Relaxed structures: ZrTiFe2Ir2Ga2

In ZrTiFe2Ir2Ga2, every Ti atom was replaced by Al, V, Nb or Ta. Each began in the structure of ZrTiFe2Ir2Ga2, and the atoms and the lattice relaxed within its symmetry.

ZrTiFe2Ir2Ga2 (P-4m2), relaxed in PBEsol (GPAW):
{"group": "P-4m2", "cell": {"a": 4.269, "c": 6.072}, "sites": [["Fe", "2g", 0, 0.5, 0.739], ["Ga", "1b", 0.5, 0.5, 0], ["Ga", "1d", 0, 0, 0.5], ["Ir", "2g", 0, 0.5, 0.2604], ["Ti", "1c", 0.5, 0.5, 0.5], ["Zr", "1a", 0, 0, 0]]}

ZrTiFe2Ir2Ga2 (P-4m2), relaxed in rMS-RPBEl (VASP):
{"group": "P-4m2", "cell": {"a": 4.292, "c": 6.094}, "sites": [["Fe", "2g", 0, 0.5, 0.737], ["Ga", "1b", 0.5, 0.5, 0], ["Ga", "1d", 0, 0, 0.5], ["Ir", "2g", 0, 0.5, 0.2606], ["Ti", "1c", 0.5, 0.5, 0.5], ["Zr", "1a", 0, 0, 0]]}

ZrAlFe2Ir2Ga2 (P-4m2), relaxed in r2SCAN (VASP):
{"group": "P-4m2", "cell": {"a": 4.254, "c": 6.079}, "sites": [["Al", "1c", 0.5, 0.5, 0.5], ["Fe", "2g", 0, 0.5, 0.7336], ["Ga", "1b", 0.5, 0.5, 0], ["Ga", "1d", 0, 0, 0.5], ["Ir", "2g", 0, 0.5, 0.2664], ["Zr", "1a", 0, 0, 0]]}

ZrVFe2Ir2Ga2 (P-4m2), spin-polarized, relaxed in r2SCAN (VASP):
{"group": "P-4m2", "cell": {"a": 4.165, "c": 6.439}, "sites": [["Fe", "2g", 0, 0.5, 0.7234], ["Ga", "1b", 0.5, 0.5, 0], ["Ga", "1d", 0, 0, 0.5], ["Ir", "2g", 0, 0.5, 0.2665], ["V", "1c", 0.5, 0.5, 0.5], ["Zr", "1a", 0, 0, 0]]}

ZrNbFe2Ir2Ga2 (P-4m2), spin-polarized, relaxed in r2SCAN (VASP):
{"group": "P-4m2", "cell": {"a": 4.259, "c": 6.424}, "sites": [["Fe", "2g", 0, 0.5, 0.7377], ["Ga", "1b", 0.5, 0.5, 0], ["Ga", "1d", 0, 0, 0.5], ["Ir", "2g", 0, 0.5, 0.258], ["Nb", "1c", 0.5, 0.5, 0.5], ["Zr", "1a", 0, 0, 0]]}

ZrTaFe2Ir2Ga2 (P-4m2), spin-polarized, relaxed in rMS-RPBEl (VASP):
{"group": "P-4m2", "cell": {"a": 4.24, "c": 6.456}, "sites": [["Fe", "2g", 0, 0.5, 0.7368], ["Ga", "1b", 0.5, 0.5, 0], ["Ga", "1d", 0, 0, 0.5], ["Ir", "2g", 0, 0.5, 0.2597], ["Ta", "1c", 0.5, 0.5, 0.5], ["Zr", "1a", 0, 0, 0]]}

ZrTaFe2Ir2Ga2 (P-4m2), spin-polarized, relaxed in r2SCAN (VASP):
{"group": "P-4m2", "cell": {"a": 4.258, "c": 6.42}, "sites": [["Fe", "2g", 0, 0.5, 0.7376], ["Ga", "1b", 0.5, 0.5, 0], ["Ga", "1d", 0, 0, 0.5], ["Ir", "2g", 0, 0.5, 0.259], ["Ta", "1c", 0.5, 0.5, 0.5], ["Zr", "1a", 0, 0, 0]]}
